Relaxed structures: TiSi2

In TiSi2, every Si atom was replaced by Al or Ge. Each began in the structure of TiSi2, and the atoms and the lattice relaxed within its symmetry.

TiAl2 (I4/mmm), relaxed in PBE:
{"group": "I4/mmm", "cell": {"a": 2.894, "c": 11.668}, "sites": [["Al", "4e", 0, 0, 0.3355], ["Ti", "2a", 0, 0, 0]]}

TiGe2 (Immm), relaxed in PBE:
{"group": "Immm", "cell": {"a": 3.128, "b": 3.554, "c": 8.827}, "sites": [["Ge", "4i", 0, 0, 0.338], ["Ti", "2a", 0, 0, 0]]}

TiGe2 (Immm), held on the lattice of TiSi2, relaxed in PBE:
{"group": "Immm", "cell": {"a": 2.965, "b": 3.413, "c": 8.415}, "sites": [["Ge", "4i", 0, 0, 0.3357], ["Ti", "2a", 0, 0, 0]]}
